Computed properties of PN2Br5 (P1)

PN2Br5 was built from PN2F5 (P1) by replacing F by Br.

How was it computed?
Our DFT code relaxed the cell in rVV10, with our DFT code's soft PAW datasets, plane waves to 420 eV, Gaussian smearing of 0.02 eV. A copy was also relaxed with the hybrid HSE06+D3(BJ) (our DFT code) and the machine-learned potential PET-MAD-S 1.6+D3(BJ).

Computing times, on virtual CPUs of a shared AMD EPYC server
Method | k-points | One run
rVV10 (our DFT code) | 5×4×5 | 61 s on 1 CPU
DD-RSH-CAM (VASP) | 3×2×3 | not given
HSE06+D3(BJ) (our DFT code) | 3×3×3 | 64 s on 1 CPU
PET-MAD-S 1.6+D3(BJ) | n/a | under 1 s on 1 CPU
One run is the wall time to compute the 8-atom cell from scratch, at fixed geometry with those k-points, plus any analysis of its bands, orbitals and charges, which differs between methods. One run of DD-RSH-CAM (VASP) leaves out the run for its permittivity. Semilocal runs correct the energies, forces and stresses of HSE06+D3(BJ) (our DFT code) for a coarse k-mesh, and a single run's time leaves them out.

An atom moved by 1.2 Å as the cell relaxed, so its bonds may not be those that it was built with. The cell's proportions changed by 86% as it relaxed. The last rVV10 run on this cell left a force of 0.20 eV/Å, so it isn't at rest in the electronic state that this run found. The formation energy's elemental references include the Br2 molecule and orthorhombic P. HSE06+D3(BJ) (our DFT code): In tests on layered crystals, this functional made a layer's own lattice about 1% too small, and put the layers about 3% too close. The HSE06+D3(BJ) k-mesh is coarse, which can put its gap about 0.05 eV off.

Where are the atoms?
The crystal is triclinic (P1). Its primitive cell in extended XYZ format, in Å:
8
Lattice="5.6353 -0.8356 -0.9151 0.9199 5.7565 1.0388 1.5534 1.7388 7.3572" pbc="T T T"
N 2.994 3.355 3.262
N 3.621 3.673 4.117
Br 3.492 6.199 6.039
Br 2.062 0.404 0.61
Br 6.187 2.299 5.199
Br 4.585 0.633 2.034
Br 5.623 3.045 0.715
P 2.714 7.196 7.863

What does the calculation predict?
Property | rVV10 | HSE06+D3(BJ) | PET-MAD-S 1.6+D3(BJ)
Band gap (eV) | 1.49 | 2.79 | n/a
Formation energy (eV/atom) | −0.422 | −0.392 | −0.432
Volume per atom (Å³) | 29.94 | 30.54 | 32.61
Bulk modulus (GPa) | 6 | n/a | n/a

In rVV10 the gap is indirect; the valence edge is mainly Br p; the conduction edge is mainly Br p and P s. BEEF-vdW in the program VASP disagrees on the volume per atom, giving 36.34 Å³. r2SCAN+D3(BJ) in our DFT code has no result, as its relaxation didn't settle in 14 steps.

What is known of its stability?
At 0 K, rVV10 finds no imaginary vibration at the zone centre, though HSE06+D3(BJ) finds it unstable against strain.